SrAgPdSi2 (I-4m2)

This crystal was built from SrAgCuSi2 (I-4m2) by replacing Cu by Pd.

The DFT code relaxed the cell in r2SCAN, with the DFT code's soft PAW datasets, plane waves to 500 eV, Gaussian smearing of 0.1 eV. A copy was also relaxed with the hybrid HSE06.

Computing times, on virtual CPUs of a shared AMD EPYC server
Method | k-points | One run
r2SCAN | 9×9×9 | 56 s on 1 CPU
r2SCAN+SOC | 9×9×9 | 1.8 min on 1 CPU
HSE06 | 7×7×7 | 48 s on 4 CPUs
One run is the wall time to compute the 5-atom cell from scratch, at fixed geometry with those k-points, plus any analysis of its bands, orbitals and charges, which differs between methods.

The plasma energy is the unscreened one, from the bands' slopes on the Fermi surface, which was sampled on a fine grid of its own, and not on the k-mesh. It is not the plasmon's energy, which is shifted by transitions between bands. Among metals that have been measured, Drude fits to optical data mostly come within 10% of such values for simple and noble metals. They are up to about 40% lower for transition metals and their compounds, and lower still for strongly correlated ones. The mean over directions is a root mean square. The resistivity is only the part that phonons cause in a perfect, ordered crystal, by the Boltzmann equation with harmonic phonons and no thermal expansion. In tests, half of 74 compounds measured 1.1 to 2 times r2SCAN's value, or 1.2 to 2.1 times PBEsol's, in part from their defects. A quarter measured more, carbides often several times as much, and a few about a third less than was computed. The mean over directions is the inverse of the mean conductivity, and is near a polycrystal's value. HSE06 tends to make a metal's bands too wide and its moments too large, so a GGA is often nearer to measurement.

data_SrAgPdSi2
_symmetry_space_group_name_H-M 'I-4m2'
_symmetry_Int_Tables_number 119
_cell_length_a 4.37
_cell_length_b 4.37
_cell_length_c 10.063
_cell_angle_alpha 90
_cell_angle_beta 90
_cell_angle_gamma 90
loop_
_atom_site_label
_atom_site_fract_x
_atom_site_fract_y
_atom_site_fract_z
Si1 0 0 0.3815
Pd1 0.5 0 0.25
Sr1 0 0 0
Ag1 0 0.5 0.25

At 0 K, r2SCAN finds no imaginary vibration in a supercell of 135 atoms.

Formation energy (eV/atom): r2SCAN gives −0.513, HSE06 gives −0.507
Volume per atom (Å³): r2SCAN gives 19.21, HSE06 gives 19.26
Resistivity from phonons at 300 K (mean over directions), in μΩ cm: r2SCAN gives 15.9
Drude plasma energy (mean over directions), in eV: r2SCAN gives 5.38

It has no band gap in r2SCAN. It has none in HSE06 either.